Relaxed structures: Mg2BrI3

One point defect at a time was put into Mg2BrI3: I vacancy (site 1 of 3); I vacancy (site 3 of 3); O interstitial. The perfect cell has 24 atoms. Its lattice was held, and the atoms relaxed.

Mg2BrI3 (Pm), relaxed in r2SCAN+D3(BJ):
{"group": "Pm", "cell": {"a": 6.807, "b": 4.084, "c": 7.048, "beta": 90.48}, "sites": [["Br", "1b", 0.7912, 0.5, 0.8349], ["I", "1a", 0.254, 0, 0.6745], ["I", "1a", 0.755, 0, 0.3373], ["I", "1b", 0.2457, 0.5, 0.1726], ["Mg", "1a", 0.9982, 0, 0.9993], ["Mg", "1b", 0.0032, 0.5, 0.5106]]}

Mg2BrI3 (Pm), relaxed in rVV10:
{"group": "Pm", "cell": {"a": 6.719, "b": 4.127, "c": 7.121, "beta": 90.43}, "sites": [["Br", "1b", 0.7841, 0.5, 0.8346], ["I", "1a", 0.2609, 0, 0.6753], ["I", "1a", 0.7496, 0, 0.3378], ["I", "1b", 0.2516, 0.5, 0.1715], ["Mg", "1a", 0.997, 0, 0.9991], ["Mg", "1b", 0.0042, 0.5, 0.5107]]}

A neutral I vacancy (site 1 of 3) in Mg2BrI3 (Pm), 24-atom cell, spin-polarized, relaxed in r2SCAN+D3(BJ):
23
Lattice="-7.0155 0 -6.782 7.0807 0 -6.8316 0.0326 -8.1686 -6.8068" pbc="T T T"
Br -1.072 -6.092 -15.099
Mg -3.304 -6.253 -13.613
Mg 3.631 -6.117 -13.576
Mg 0.081 -4.058 -13.616
Mg 0.06 0 -13.603
I -5.693 -6.169 -11.92
I 1.182 -6.16 -11.947
I -2.235 -4.15 -11.882
I 4.813 -4.019 -11.907
I 1.355 -2 -11.945
I 2.431 -4.104 -8.455
I -4.668 0 -8.52
I 2.419 0 -8.457
I -4.617 -4.065 -8.431
Br -1.105 -2.076 -8.292
Br -1.132 -6.133 -8.184
Br 5.916 -2.036 -8.208
Mg -0.107 0 -6.871
Mg 0.049 -4.111 -6.81
Mg 3.598 -2.051 -6.769
Mg -3.337 -1.915 -6.807
I 1.15 -2.008 -5.14
I 4.769 0 -5.069

A neutral I vacancy (site 1 of 3) in Mg2BrI3 (Pm), 24-atom cell, spin-polarized, relaxed in rVV10:
23
Lattice="-7.0911 0 -6.698 7.1509 0 -6.7406 0.0299 -8.2545 -6.7193" pbc="T T T"
Br -1.091 -6.155 -14.951
Mg -3.347 -6.312 -13.429
Mg 3.664 -6.181 -13.394
Mg 0.074 -4.099 -13.448
I 1.184 -6.223 -11.751
I -5.771 -6.231 -11.723
I -2.258 -4.189 -11.68
I 4.863 -4.066 -11.701
I 1.35 -2.024 -11.745
I -4.666 -4.107 -8.359
I 2.455 -4.148 -8.38
I -4.719 0 -8.442
I 2.457 0 -8.388
Br -1.121 -2.099 -8.232
Br -1.148 -6.198 -8.127
Br 5.973 -2.057 -8.148
Mg -0.097 0 -6.795
Mg 0.044 -4.156 -6.728
Mg 3.635 -2.074 -6.675
Mg -3.377 -1.942 -6.71
Mg 7.142 0 -6.735
I 1.154 -2.032 -5.032
I 4.821 0 -4.956

A neutral I vacancy (site 3 of 3) in Mg2BrI3 (Pm), 24-atom cell, spin-polarized, relaxed in r2SCAN+D3(BJ):
23
Lattice="-7.0155 0 -6.782 7.0807 0 -6.8316 0.0326 -8.1686 -6.8068" pbc="T T T"
I 2.435 -8.15 -15.271
Br -1.139 -6.126 -14.981
Mg 0.018 -8.159 -13.608
Mg -3.584 -6.126 -13.553
Mg 3.668 -6.126 -13.594
Mg 0.018 -4.094 -13.608
I 1.287 -1.999 -11.958
I -2.313 -8.151 -11.868
I 4.903 -8.126 -11.909
I 1.268 -6.126 -11.927
I -2.313 -4.102 -11.868
I 4.903 -4.127 -11.909
I 2.443 -4.052 -8.541
I -4.605 -0.033 -8.516
I -4.646 -4.103 -8.44
Br -1.107 -6.126 -8.258
Br -1.114 -2.051 -8.206
Br 5.935 -2.033 -8.231
Mg 0.112 -8.09 -6.854
Mg 0.112 -4.163 -6.854
Mg -3.392 -2.066 -6.775
Mg 3.657 -2.018 -6.8
I 1.254 -2.085 -5.152

A neutral I vacancy (site 3 of 3) in Mg2BrI3 (Pm), 24-atom cell, spin-polarized, relaxed in rVV10:
23
Lattice="-7.0911 0 -6.698 7.1509 0 -6.7406 0.0299 -8.2545 -6.7193" pbc="T T T"
I 2.45 -8.23 -15.115
Br -1.16 -6.191 -14.834
Mg 0.011 -8.245 -13.441
Mg -3.603 -6.191 -13.373
Mg 3.697 -6.191 -13.411
Mg 0.011 -4.137 -13.441
I 1.289 -2.024 -11.762
I -2.33 -8.245 -11.667
I 4.946 -8.212 -11.705
I 1.267 -6.191 -11.733
I 4.946 -4.17 -11.705
I -2.33 -4.137 -11.667
I 2.469 -4.092 -8.462
I -4.701 -4.152 -8.375
I -4.652 -0.035 -8.441
Br -1.121 -6.191 -8.189
Br 5.989 -2.054 -8.17
Br -1.132 -2.074 -8.149
Mg 0.104 -8.184 -6.768
Mg 0.104 -4.198 -6.768
Mg -3.429 -2.09 -6.685
Mg 3.692 -2.037 -6.706
I 1.259 -2.103 -5.043

A neutral O interstitial in Mg2BrI3 (Pm), 24-atom cell, relaxed in r2SCAN+D3(BJ):
25
Lattice="-7.0155 0 -6.782 7.0807 0 -6.8316 0.0326 -8.1686 -6.8068" pbc="T T T"
I 2.446 -8.048 -15.307
Br -1.203 -6.162 -15.088
Mg 0.029 -8.145 -13.698
Mg -0.128 -4.084 -13.669
Mg -3.439 -6.193 -13.637
Mg 3.746 -5.901 -13.533
I 1.243 -6.058 -12.06
I 1.243 -2.111 -12.06
I -5.776 -6.183 -11.978
I 4.799 -8.141 -11.944
I -2.328 -4.084 -11.91
I 5.016 -4.084 -11.663
I -5.087 -4.084 -8.905
I 2.388 -4.084 -8.511
I -4.634 -0.12 -8.475
Br 5.812 -2.006 -8.306
Br -1.115 -6.097 -8.239
Br -1.115 -2.072 -8.239
O -3.764 -4.084 -7.433
Mg 3.577 -1.975 -6.855
Mg 0.028 -4.084 -6.84
Mg -3.334 -2.268 -6.701
I 1.239 -1.985 -5.196
I -2.281 -0.028 -5.112
Mg -0.036 -0.024 -0.085

A neutral O interstitial in Mg2BrI3 (Pm), 24-atom cell, relaxed in rVV10:
25
Lattice="-7.0911 0 -6.698 7.1509 0 -6.7406 0.0299 -8.2545 -6.7193" pbc="T T T"
I 2.466 -8.132 -15.147
Br -1.217 -6.225 -14.934
Mg 0.017 -8.228 -13.539
Mg -3.476 -6.26 -13.463
Mg -0.12 -4.127 -13.478
Mg 3.774 -5.964 -13.34
I -5.851 -6.245 -11.803
I 1.241 -6.133 -11.85
I 1.241 -2.121 -11.85
I 4.846 -8.226 -11.743
I -2.351 -4.127 -11.71
I 5.083 -4.127 -11.464
I -5.129 -4.127 -8.84
I 2.416 -4.127 -8.445
I -4.685 -0.122 -8.406
Br -1.14 -6.168 -8.191
Br -1.14 -2.087 -8.191
Br 5.874 -2.029 -8.236
O -3.8 -4.127 -7.298
Mg 0.014 -4.127 -6.793
Mg 3.615 -1.995 -6.765
Mg -3.377 -2.29 -6.6
I 1.24 -2.01 -5.105
I -2.305 -0.029 -5.002
Mg -0.043 -0.027 -0.1
